Relaxed structures: Hf4ZrC5

Films of Hf4ZrC5 were cut with (001), (100) or (110) faces. Each has the bulk's composition, and bare surfaces. Indices refer to the conventional cell of the ordered crystal (I4/m). On the cubic axes of the simpler crystal in which Zr and Hf aren't told apart, (001) is of the type {100}, (100) is of the type {310} and (110) is of the type {210}. The in-plane lattice was held at the bulk's, and all atoms relaxed.

Hf4ZrC5 (I4/m), relaxed in PBEsol:
{"group": "I4/m", "cell": {"a": 7.304, "c": 4.62}, "sites": [["C", "2b", 0, 0, 0.5], ["C", "8h", 0.1006, 0.6984, 0], ["Hf", "8h", 0.1003, 0.6999, 0.5], ["Zr", "2a", 0, 0, 0]]}

The (001) surface of Hf4ZrC5 (I4/m), 9.2 Å film, relaxed in r2SCAN:
40
Lattice="7.3601 0 0 0 7.3601 0 0 0 19.9297" pbc="T T F"
C 0 0 6.485
C 4.421 1.457 6.495
C 1.457 2.939 6.495
Zr 3.68 3.68 6.52
C 5.903 4.421 6.495
C 2.939 5.903 6.495
Hf 2.207 0.735 6.569
Hf 6.625 2.207 6.569
Hf 0.735 5.154 6.569
Hf 5.154 6.625 6.569
Zr 0 0 8.822
C 2.22 0.741 8.797
Hf 4.417 1.473 8.815
C 6.619 2.22 8.797
Hf 1.473 2.943 8.815
C 3.68 3.68 8.783
Hf 5.887 4.417 8.815
C 0.741 5.14 8.797
Hf 2.943 5.887 8.815
C 5.14 6.619 8.797
C 0 0 11.147
Hf 2.207 0.737 11.115
C 4.421 1.46 11.133
Hf 6.624 2.207 11.115
C 1.46 2.939 11.133
Zr 3.68 3.68 11.107
C 5.9 4.421 11.133
Hf 0.737 5.154 11.115
C 2.939 5.9 11.133
Hf 5.154 6.624 11.115
Zr 0 0 13.409
C 2.223 0.741 13.435
Hf 4.415 1.473 13.361
C 6.619 2.223 13.435
Hf 1.473 2.945 13.361
C 3.68 3.68 13.445
Hf 5.887 4.415 13.361
C 0.741 5.137 13.435
Hf 2.945 5.887 13.361
C 5.137 6.619 13.435

The (001) surface of Hf4ZrC5 (I4/m), 9.2 Å film, relaxed in PBEsol:
40
Lattice="7.3043 0 0 0 7.3043 0 0 0 19.9297" pbc="T T F"
C 0 0 6.494
C 4.387 1.447 6.505
C 1.447 2.917 6.505
C 5.857 4.387 6.505
C 2.917 5.857 6.505
Hf 2.19 0.73 6.595
Hf 6.574 2.19 6.595
Zr 3.652 3.652 6.552
Hf 0.73 5.115 6.595
Hf 5.115 6.574 6.595
Zr 0 0 8.833
C 2.202 0.735 8.808
Hf 4.384 1.462 8.827
C 6.57 2.202 8.808
Hf 1.462 2.921 8.827
C 3.652 3.652 8.794
Hf 5.842 4.384 8.827
C 0.735 5.103 8.808
Hf 2.921 5.842 8.827
C 5.103 6.57 8.808
C 0 0 11.136
Hf 2.19 0.732 11.103
C 4.387 1.45 11.122
Hf 6.573 2.19 11.103
C 1.45 2.917 11.122
Zr 3.652 3.652 11.097
C 5.854 4.387 11.122
Hf 0.732 5.114 11.103
C 2.917 5.854 11.122
Hf 5.114 6.573 11.103
Hf 4.383 1.462 13.335
Hf 1.462 2.922 13.335
Hf 5.842 4.383 13.335
Hf 2.922 5.842 13.335
Zr 0 0 13.378
C 2.205 0.735 13.425
C 6.569 2.205 13.425
C 3.652 3.652 13.436
C 0.735 5.099 13.425
C 5.099 6.569 13.425

The (100) surface of Hf4ZrC5 (I4/m), 14.6 Å film, relaxed in r2SCAN:
40
Lattice="7.3601 0 0 0 4.6549 0 0 0 26.8764" pbc="T T F"
C 6.82 0 6.513
Hf 6.832 2.327 6.547
C 1.471 2.327 7.23
Hf 1.49 0 7.319
C 3.615 0 7.967
Zr 3.609 2.327 7.993
C 5.903 2.327 8.529
Hf 5.867 0 8.557
C 0.737 0 9.396
Hf 0.73 2.327 9.455
C 2.956 2.327 10.118
Hf 2.957 0 10.16
C 5.139 0 10.856
Hf 5.15 2.327 10.87
Zr 7.35 0 11.583
C 7.357 2.327 11.575
C 2.221 0 12.353
Hf 2.213 2.327 12.358
C 4.428 2.327 13.039
Hf 4.429 0 13.058
C 6.612 0 13.838
Hf 6.612 2.327 13.819
Hf 1.467 0 14.518
C 1.46 2.327 14.523
C 3.683 0 15.302
Zr 3.69 2.327 15.293
Hf 5.89 0 16.007
C 5.901 2.327 16.02
Hf 0.723 2.327 16.716
C 0.724 0 16.758
Hf 2.95 0 17.421
C 2.943 2.327 17.481
C 5.137 0 18.348
Hf 5.173 2.327 18.319
Zr 0.071 0 18.883
C 0.065 2.327 18.909
C 2.209 0 19.646
Hf 2.19 2.327 19.557
Hf 4.208 0 20.329
C 4.221 2.327 20.364

The (100) surface of Hf4ZrC5 (I4/m), 14.6 Å film, relaxed in PBEsol:
40
Lattice="7.3043 0 0 0 4.6198 0 0 0 26.8764" pbc="T T F"
C 6.758 0 6.559
Hf 6.761 2.31 6.6
C 1.46 2.31 7.265
Hf 1.477 0 7.361
C 3.59 0 7.989
Zr 3.587 2.31 8.034
Hf 5.826 0 8.618
C 5.857 2.31 8.579
C 0.73 0 9.425
Hf 0.726 2.31 9.483
C 2.931 2.31 10.144
Hf 2.929 0 10.186
C 5.104 0 10.867
Hf 5.112 2.31 10.887
Zr 7.296 0 11.604
C 7.302 2.31 11.596
C 2.204 0 12.354
Hf 2.196 2.31 12.363
C 4.394 2.31 13.045
Hf 4.394 0 13.064
C 6.563 0 13.832
Hf 6.563 2.31 13.813
Hf 1.456 0 14.513
C 1.448 2.31 14.522
C 3.655 0 15.28
Zr 3.661 2.31 15.273
Hf 5.845 0 15.989
C 5.853 2.31 16.009
C 0.721 0 16.733
Hf 0.724 2.31 16.691
Hf 2.926 0 17.394
C 2.922 2.31 17.452
C 5.1 0 18.298
Hf 5.13 2.31 18.259
Zr 0.065 0 18.843
C 0.062 2.31 18.887
Hf 2.175 2.31 19.516
C 2.192 0 19.611
Hf 4.196 0 20.276
C 4.198 2.31 20.317

The (110) surface of Hf4ZrC5 (I4/m), 15.5 Å film, relaxed in r2SCAN:
30
Lattice="4.6549 0 0 -2.3274 5.2044 0 0 0 27.4847" pbc="T T F"
C 2.327 1.204 6.526
Hf 0 1.19 6.575
C 0 3.033 7.55
Hf 2.327 3.061 7.618
C -2.327 5.203 8.415
Zr 0 5.178 8.441
Hf 0 2.097 9.635
C 2.327 2.11 9.594
C 0 4.159 10.622
Hf 2.327 4.166 10.644
C 0 1.036 11.63
Hf 2.327 1.028 11.643
Hf 0 3.131 12.72
C 2.327 3.116 12.698
Zr 0 0 13.742
C 2.327 0 13.742
C 0 2.089 14.787
Hf 2.327 2.074 14.765
Hf 0 4.176 15.841
C 2.327 4.169 15.854
Hf 0 1.039 16.841
C 2.327 1.045 16.863
Hf 2.327 3.108 17.849
C 0 3.094 17.891
Zr 2.327 0.027 19.043
C 0 0.001 19.07
Hf 0 2.143 19.867
C 2.327 2.171 19.935
Hf 2.327 4.014 20.91
C 0 4.001 20.959

The (110) surface of Hf4ZrC5 (I4/m), 15.5 Å film, relaxed in PBEsol:
30
Lattice="4.6198 0 0 -2.3099 5.1649 0 0 0 27.4847" pbc="T T F"
Hf 0 1.162 6.624
C 2.31 1.185 6.574
C 0 3.014 7.581
Hf 2.31 3.043 7.66
Zr 0 5.142 8.5
C 2.31 5.164 8.468
C 2.31 2.091 9.621
Hf 0 2.077 9.662
C 0 4.13 10.641
Hf 2.31 4.135 10.664
C 0 1.031 11.65
Hf 2.31 1.023 11.664
Hf 0 3.106 12.725
C 2.31 3.092 12.706
Zr 0 0 13.742
C 2.31 0 13.742
C 0 2.073 14.779
Hf 2.31 2.059 14.76
Hf 0 4.142 15.821
C 2.31 4.134 15.835
Hf 0 1.03 16.821
C 2.31 1.035 16.844
Hf 2.31 3.088 17.823
C 0 3.074 17.864
C 0 0.001 19.016
Zr 2.31 0.023 18.985
Hf 0 2.122 19.825
C 2.31 2.151 19.904
C 0 3.98 20.911
Hf 2.31 4.003 20.861
